Relaxed structures: La3Zn8In3

In La3Zn8In3, one In atom in 6 (8-fold site) was replaced by Ga or Pb. All runs used one cell of 28 atoms, in which the atoms and the lattice relaxed.

La3Zn8In3 (C2/m), relaxed in r2SCAN:
{"group": "C2/m", "cell": {"a": 14.313, "b": 9.768, "c": 4.491, "beta": 108.19}, "sites": [["In", "2b", 0, 0.5, 0], ["In", "4h", 0, 0.2775, 0.5], ["La", "2a", 0, 0, 0], ["La", "4i", 0.1949, 0.5, 0.6956], ["Zn", "8j", 0.1564, 0.2633, 0.1568], ["Zn", "8j", 0.165, 0.1284, 0.6651]]}

La3Zn8In3 (C2/m), relaxed in PBEsol:
{"group": "C2/m", "cell": {"a": 14.189, "b": 9.599, "c": 4.459, "beta": 108.24}, "sites": [["In", "2b", 0, 0.5, 0], ["In", "4h", 0, 0.2779, 0.5], ["La", "2a", 0, 0, 0], ["La", "4i", 0.1954, 0.5, 0.696], ["Zn", "8j", 0.155, 0.2644, 0.1555], ["Zn", "8j", 0.1659, 0.1289, 0.6662]]}

La3Zn8In3 (C2/m), relaxed in HSE06:
{"group": "C2/m", "cell": {"a": 14.368, "b": 9.873, "c": 4.524, "beta": 108.24}, "sites": [["In", "2b", 0, 0.5, 0], ["In", "4h", 0, 0.278, 0.5], ["La", "2a", 0, 0, 0], ["La", "4i", 0.1945, 0.5, 0.6952], ["Zn", "8j", 0.1545, 0.2646, 0.1548], ["Zn", "8j", 0.1648, 0.1281, 0.6648]]}

Ga substituting for In (8-fold site) in La3Zn8In3 (C2/m), 1 in 6, relaxed in r2SCAN:
28
Lattice="2.2491 4.8492 -6.7675 2.2491 -4.8492 -6.7675 -8.9775 0 0.0064" pbc="T T T"
Zn -2.24 -1.293 -11.379
Zn 2.256 -1.246 -11.29
Zn -2.234 1.225 -11.306
Zn 2.249 1.253 -11.302
La -4.474 0.03 -9.381
La 0.001 -0.016 -9.411
Zn -2.248 -2.298 -8.883
Zn 2.262 -2.294 -8.867
Zn -2.233 2.286 -8.885
Zn 2.249 2.277 -8.861
In -4.484 -2.146 -6.763
In 0.005 -2.137 -6.766
In -6.692 0.073 -6.76
In -2.276 0.073 -6.766
Ga -4.484 2.195 -6.763
In 0.005 2.159 -6.766
La -6.711 4.818 -6.757
La -2.257 4.818 -6.769
Zn -2.253 -2.294 -4.665
Zn -2.24 2.277 -4.671
Zn -6.72 -2.298 -4.642
Zn -6.735 2.286 -4.64
La -4.494 0.03 -4.145
La 0.008 -0.016 -4.121
Zn -2.247 -1.246 -2.241
Zn -6.734 1.225 -2.22
Zn -2.24 1.253 -2.229
Zn -6.728 -1.293 -2.146

Ga substituting for In (8-fold site) in La3Zn8In3 (C2/m), 1 in 6, relaxed in PBEsol:
28
Lattice="2.2325 4.7664 -6.7085 2.2325 -4.7664 -6.7085 -8.9146 0 0.0052" pbc="T T T"
Zn -2.226 -1.272 -11.269
Zn 2.238 -1.231 -11.18
Zn -2.221 1.21 -11.194
Zn 2.232 1.236 -11.192
La -4.443 0.025 -9.308
La 0.001 -0.013 -9.337
Zn -2.231 -2.246 -8.791
Zn 2.244 -2.243 -8.769
Zn -2.221 2.237 -8.786
Zn 2.236 2.23 -8.766
In -4.453 -2.108 -6.705
In 0.004 -2.093 -6.707
In -6.643 0.063 -6.701
In -2.264 0.063 -6.708
Ga -4.453 2.149 -6.705
In 0.004 2.116 -6.707
La -6.665 4.738 -6.698
La -2.242 4.738 -6.711
Zn -6.676 -2.246 -4.618
Zn -2.236 -2.243 -4.646
Zn -6.686 2.237 -4.623
Zn -2.228 2.23 -4.649
La -4.463 0.025 -4.102
La 0.007 -0.013 -4.077
Zn -2.23 -1.231 -2.234
Zn -6.686 1.21 -2.215
Zn -2.224 1.236 -2.223
Zn -6.681 -1.272 -2.141

Ga substituting for In (8-fold site) in La3Zn8In3 (C2/m), 1 in 6, relaxed in HSE06:
28
Lattice="2.2668 4.9039 -6.7933 2.2668 -4.9039 -6.7933 -9.0425 0 0.0082" pbc="T T T"
Zn -2.252 -1.299 -11.42
Zn 2.275 -1.258 -11.335
Zn -2.247 1.238 -11.347
Zn 2.268 1.263 -11.347
La -4.505 0.027 -9.411
La 0.004 -0.013 -9.44
Zn -2.261 -2.311 -8.891
Zn 2.279 -2.307 -8.874
Zn -2.251 2.299 -8.884
Zn 2.27 2.291 -8.867
In -4.515 -2.167 -6.787
In 0.006 -2.155 -6.791
In -6.74 0.06 -6.783
In -2.29 0.06 -6.791
Ga -4.515 2.213 -6.787
In 0.006 2.179 -6.791
La -6.762 4.878 -6.781
La -2.269 4.878 -6.793
Zn -6.769 -2.311 -4.683
Zn -2.266 -2.307 -4.708
Zn -6.779 2.299 -4.69
Zn -2.258 2.291 -4.716
La -4.526 0.027 -4.163
La 0.008 -0.013 -4.142
Zn -6.778 -1.299 -2.154
Zn -2.262 -1.258 -2.247
Zn -6.783 1.238 -2.228
Zn -2.256 1.263 -2.235

Pb substituting for In (8-fold site) in La3Zn8In3 (C2/m), 1 in 6, relaxed in r2SCAN:
28
Lattice="2.2394 4.9584 -6.7841 2.2394 -4.9584 -6.7841 -8.9498 0 0.0026" pbc="T T T"
Zn -2.24 -1.24 -11.278
Zn 2.242 -1.25 -11.337
Zn -2.237 1.267 -11.338
Zn 2.241 1.255 -11.329
La -4.476 0.014 -9.382
La 0.011 0.009 -9.401
Zn -2.204 2.387 -8.975
Zn 2.214 2.39 -8.974
Zn -2.23 -2.363 -8.905
Zn 2.24 -2.352 -8.917
In 0.002 -2.258 -6.783
In -4.473 -2.212 -6.782
In -2.187 -0.086 -6.788
In 2.191 -0.086 -6.778
Pb -4.473 2.209 -6.782
In 0.002 2.198 -6.783
La 2.237 4.957 -6.783
Zn -6.715 -2.363 -4.659
Zn -2.236 -2.352 -4.649
Zn -6.742 2.387 -4.589
Zn -2.21 2.39 -4.593
La -4.47 0.014 -4.182
La -0.007 0.009 -4.166
Zn -6.706 -1.24 -2.286
Zn -2.238 -1.25 -2.23
Zn -6.709 1.267 -2.227
Zn -2.237 1.255 -2.238
La -4.473 -0.001 0

Pb substituting for In (8-fold site) in La3Zn8In3 (C2/m), 1 in 6, relaxed in PBEsol:
28
Lattice="2.222 4.8725 -6.7236 2.222 -4.8725 -6.7236 -8.8868 0 0.0004" pbc="T T T"
Zn -2.227 -1.224 -11.164
Zn 2.223 -1.232 -11.223
Zn -2.224 1.249 -11.226
Zn 2.222 1.239 -11.216
La -4.447 0.008 -9.309
La 0.009 0.005 -9.324
Zn -2.192 2.325 -8.86
Zn 2.198 2.329 -8.859
Zn -2.216 -2.315 -8.805
Zn 2.222 -2.304 -8.82
La -2.219 -4.868 -6.724
La 2.22 -4.868 -6.723
In -4.443 -2.164 -6.723
In 0 -2.209 -6.723
In -2.176 -0.066 -6.727
In 2.176 -0.066 -6.72
Pb -4.443 2.173 -6.723
In 0 2.165 -6.723
Zn -6.67 -2.315 -4.642
Zn -2.221 -2.304 -4.627
Zn -6.694 2.325 -4.586
Zn -2.197 2.329 -4.588
La -4.439 0.008 -4.137
La -0.008 0.005 -4.123
Zn -6.66 -1.224 -2.283
Zn -2.223 -1.232 -2.224
Zn -6.662 1.249 -2.22
Zn -2.221 1.239 -2.231

Pb substituting for In (8-fold site) in La3Zn8In3 (C2/m), 1 in 6, relaxed in HSE06:
28
Lattice="2.2579 5.009 -6.8026 2.2579 -5.009 -6.8026 -9.0208 0 0.0036" pbc="T T T"
Zn 2.262 -1.259 -11.37
Zn -2.254 1.279 -11.368
Zn 2.261 1.267 -11.359
Zn -2.256 -1.25 -11.314
La -4.51 0.009 -9.403
La 0.013 0.003 -9.423
Zn -2.221 2.389 -8.956
Zn 2.232 2.395 -8.955
Zn -2.247 -2.377 -8.903
Zn 2.258 -2.366 -8.914
La -2.252 -5.004 -6.802
La 2.257 -5.004 -6.802
In 0.003 -2.27 -6.802
In -4.508 -2.221 -6.8
In -2.203 -0.074 -6.807
In 2.208 -0.074 -6.797
Pb -4.508 2.227 -6.8
In 0.003 2.219 -6.802
Zn -6.768 -2.377 -4.697
Zn -2.253 -2.366 -4.689
Zn -6.795 2.389 -4.644
Zn -2.226 2.395 -4.649
La -4.505 0.009 -4.197
La -0.007 0.003 -4.181
Zn -6.759 -1.25 -2.285
Zn -2.257 -1.259 -2.233
Zn -6.762 1.279 -2.231
Zn -2.256 1.267 -2.245
